Orthorhombic Ta2MoSe8 from first principles

This crystal was built from Ta2MoO8 (C2/m; itself made from V2MoO8 by substitution) by replacing O by Se.

We optimised the atoms and lattice with plane-wave PBE in VASP, keeping the symmetry. For comparison we relaxed it with the machine-learned potential PET-OMAD-S.

Computing times, on virtual CPUs of a shared server
Method | k-points | One run
PBE (VASP) | 7×7×7 | 3.1 min on 6 CPUs
r2SCAN+rVV10 (VASP) | 7×7×7 | 6.8 min on 8 CPUs
PET-OMAD-S | n/a | under 1 s on 1 CPU
One run is the wall time to compute the 11-atom cell from scratch, at fixed geometry with those k-points, plus any analysis of its bands, orbitals and charges, which differs between methods.

A machine-learned potential finds that this structure, once disturbed, distorts and gains at least 120 meV per atom. The density of states is a broadened average over interpolated bands, and can be 20% or more from the value at the Fermi level itself.

data_Ta2MoSe8
_symmetry_space_group_name_H-M 'Cmmm'
_symmetry_Int_Tables_number 65
_cell_length_a 4.979
_cell_length_b 26.495
_cell_length_c 4.988
_cell_angle_alpha 90
_cell_angle_beta 90
_cell_angle_gamma 90
loop_
_atom_site_label
_atom_site_fract_x
_atom_site_fract_y
_atom_site_fract_z
Se1 0 0.5 0.5
Se2 0 0 0
Se3 0 0.1908 0
Se4 0 0.096 0.5
Se5 0 0.2888 0.5
Mo1 0 0 0.5
Ta1 0 0.1858 0.5

Property | Method and value
Formation energy (eV/atom) | PBE gives −0.228
Volume per atom (Å³) | PBE gives 29.91, PET-OMAD-S gives 28.18
Bulk modulus (GPa) | PET-OMAD-S gives 74
Density of states within 0.4 eV of E_F (states/eV per atom) | PBE gives 0.58

It has no band gap in PBE, and the states at the Fermi level are mainly Se p.

At 0 K, PET-OMAD-S finds it unstable, with imaginary vibration in a supercell of 44 atoms (down to 52i cm⁻¹).